Relaxed structures: GaAl3B4N8

In GaAl3B4N8, one N atom in 16 (site 3 of 8) was replaced by C, O or P. All runs used one cell of 32 atoms, in which the atoms and the lattice relaxed.

GaAl3B4N8 (Cm), relaxed in r2SCAN:
{"group": "Cm", "cell": {"a": 19.229, "b": 2.844, "c": 4.981, "beta": 104.87}, "sites": [["Al", "2a", 0.0059, 0, 0.672], ["Al", "2a", 0.2461, 0, 0.9151], ["Al", "2a", 0.3702, 0, 0.6923], ["B", "2a", 0.133, 0.5, 0.9793], ["B", "2a", 0.136, 0, 0.4577], ["B", "2a", 0.2486, 0.5, 0.3936], ["B", "2a", 0.3711, 0.5, 0.2112], ["Ga", "2a", 0.5, 0, 0.1782], ["N", "2a", 0.1053, 0.5, 0.2788], ["N", "2a", 0.1077, 0, 0.7775], ["N", "2a", 0.2141, 0.5, 0.0791], ["N", "2a", 0.2193, 0, 0.5225], ["N", "2a", 0.333, 0.5, 0.4627], ["N", "2a", 0.3456, 0, 0.0323], ["N", "2a", 0.4554, 0.5, 0.3093], ["N", "2a", 0.4688, 0, 0.7985]]}

GaAl3B4N8 (Cm), relaxed in PBEsol:
{"group": "Cm", "cell": {"a": 19.252, "b": 2.836, "c": 4.974, "beta": 104.71}, "sites": [["Al", "2a", 0.1297, 0.5, 0.3083], ["Al", "2a", 0.2537, 0.5, 0.0854], ["Al", "2a", 0.4936, 0.5, 0.3284], ["B", "2a", 0.1293, 0, 0.7897], ["B", "2a", 0.2517, 0, 0.6059], ["B", "2a", 0.3642, 0.5, 0.5411], ["B", "2a", 0.3671, 0, 0.0216], ["Ga", "2a", 0.4998, 0, 0.8203], ["N", "2a", 0.031, 0.5, 0.2001], ["N", "2a", 0.0453, 0, 0.6904], ["N", "2a", 0.1541, 0.5, 0.9664], ["N", "2a", 0.1675, 0, 0.5393], ["N", "2a", 0.2807, 0.5, 0.479], ["N", "2a", 0.2862, 0, 0.9203], ["N", "2a", 0.3917, 0.5, 0.2235], ["N", "2a", 0.3945, 0, 0.7205]]}

C substituting for N (site 3 of 8) in GaAl3B4N8 (Cm), 1 in 16, relaxed in r2SCAN:
32
Lattice="0.0004 5.6448 0 1.3172 2.8224 -4.8569 -9.6994 1.4106 -0.0025" pbc="T T T"
N -1.7 4.241 -4.699
N -1.695 7.049 -4.7
N -4.33 5.646 -4.496
C -4.382 8.465 -4.443
Ga -8.615 5.644 -3.983
Ga 1.069 7.056 -3.977
B -1.455 2.825 -3.82
B -1.454 5.642 -3.832
N -6.71 5.644 -3.498
N -6.74 8.467 -3.486
N 0.037 2.826 -3.337
N 0.037 5.641 -3.335
B -4.078 5.645 -2.959
B -4.051 2.823 -2.932
B -6.344 4.233 -2.665
B -6.345 7.056 -2.66
N -2.51 2.823 -2.594
N -2.535 5.644 -2.616
N -4.819 4.248 -2.335
N -4.818 7.04 -2.334
Al -9.167 4.229 -1.588
Al -9.161 7.059 -1.588
Al -2.1 1.408 -1.488
Al -2.091 4.237 -1.488
N -7.348 4.208 -1.079
N -7.342 7.081 -1.084
N -0.351 1.409 -0.955
N -0.339 4.236 -0.954
Al -4.761 1.4 -0.458
Al -4.755 4.244 -0.459
B -7.093 2.824 -0.141
B -7.138 5.64 -0.101

C substituting for N (site 3 of 8) in GaAl3B4N8 (Cm), 1 in 16, relaxed in PBEsol:
32
Lattice="0.0008 5.6287 -0.0009 1.3053 2.8152 -4.8476 -9.7072 1.4059 -0.0292" pbc="T T T"
N -1.711 4.229 -4.692
N -1.705 7.03 -4.693
N -4.352 5.629 -4.5
C -4.405 8.44 -4.447
Ga -8.63 5.628 -3.996
Ga 1.062 7.036 -3.962
B -1.475 2.818 -3.823
B -1.473 5.627 -3.834
N -6.72 5.627 -3.514
N -6.751 8.441 -3.5
N 0.014 2.819 -3.333
N 0.013 5.625 -3.33
B -4.097 5.63 -2.964
B -4.071 2.819 -2.933
B -6.366 4.219 -2.665
B -6.366 7.037 -2.662
N -2.528 2.817 -2.607
N -2.552 5.629 -2.63
N -4.828 4.232 -2.353
N -4.828 7.02 -2.352
Al -9.167 4.217 -1.616
Al -9.16 7.039 -1.616
Al -2.101 1.405 -1.495
Al -2.091 4.226 -1.495
N -7.338 4.2 -1.11
N -7.333 7.059 -1.114
N -0.351 1.406 -0.949
N -0.336 4.225 -0.947
Al -4.76 1.393 -0.473
Al -4.753 4.233 -0.474
B -7.1 2.813 -0.159
B -7.147 5.622 -0.13

O substituting for N (site 3 of 8) in GaAl3B4N8 (Cm), 1 in 16, relaxed in r2SCAN (doubtful: the cells may differ in a second way, such as a distortion that only some of them made, so their differences needn't come from the stated change):
32
Lattice="0 5.5939 -0.0005 1.4029 2.7973 -5.0392 -9.5627 1.3985 0.2031" pbc="T T T"
N -1.641 4.184 -4.821
N -1.642 7.005 -4.821
N -4.147 5.594 -4.516
O -4.167 8.391 -4.457
Ga 1.147 4.194 -4.143
Ga 1.128 6.995 -4.15
B -1.367 2.799 -3.929
B -1.366 5.593 -3.914
N -6.494 5.592 -3.477
N -6.499 8.39 -3.504
N 0.133 2.8 -3.412
N 0.138 5.593 -3.417
B -3.86 5.597 -3.02
B -3.908 2.796 -2.882
B -6.037 4.198 -2.915
B -6.038 6.991 -2.916
N -2.388 5.596 -2.664
N -2.414 2.797 -2.643
N -4.637 4.169 -2.379
N -4.637 7.017 -2.38
Al -2.086 1.392 -1.46
Al -2.096 4.203 -1.464
Al -8.996 4.198 -1.414
Al -8.993 6.991 -1.416
N -0.337 1.398 -0.952
N -0.35 4.197 -0.958
N -7.277 4.216 -0.666
N -7.275 6.972 -0.667
Al -4.842 1.382 -0.427
Al -4.843 4.211 -0.427
B -7.024 2.796 0.11
B -7.123 5.593 0.085

O substituting for N (site 3 of 8) in GaAl3B4N8 (Cm), 1 in 16, relaxed in PBEsol (doubtful: the cells may differ in a second way, such as a distortion that only some of them made, so their differences needn't come from the stated change):
32
Lattice="0 5.5867 -0.0001 1.3918 2.7934 -5.0379 -9.5544 1.3968 0.1844" pbc="T T T"
N -1.649 4.18 -4.821
N -1.651 6.995 -4.82
N -4.159 5.586 -4.512
O -4.18 8.38 -4.455
Ga 1.12 6.986 -4.154
Ga 1.137 4.189 -4.147
B -1.382 2.795 -3.934
B -1.381 5.587 -3.922
N -6.499 5.586 -3.488
N -6.502 8.379 -3.511
N 0.117 2.796 -3.418
N 0.121 5.586 -3.424
B -3.874 5.589 -3.017
B -3.915 2.792 -2.894
B -6.047 4.192 -2.919
B -6.048 6.98 -2.921
N -2.417 2.793 -2.662
N -2.395 5.589 -2.677
N -4.638 4.168 -2.391
N -4.638 7.002 -2.393
Al -2.086 1.391 -1.467
Al -2.096 4.198 -1.47
Al -8.974 4.193 -1.441
Al -8.973 6.981 -1.444
N -0.331 1.396 -0.957
N -0.345 4.191 -0.961
N -7.253 4.209 -0.679
N -7.253 6.963 -0.679
Al -4.84 1.387 -0.439
Al -4.842 4.2 -0.439
B -7.02 2.793 0.104
B -7.107 5.586 0.082
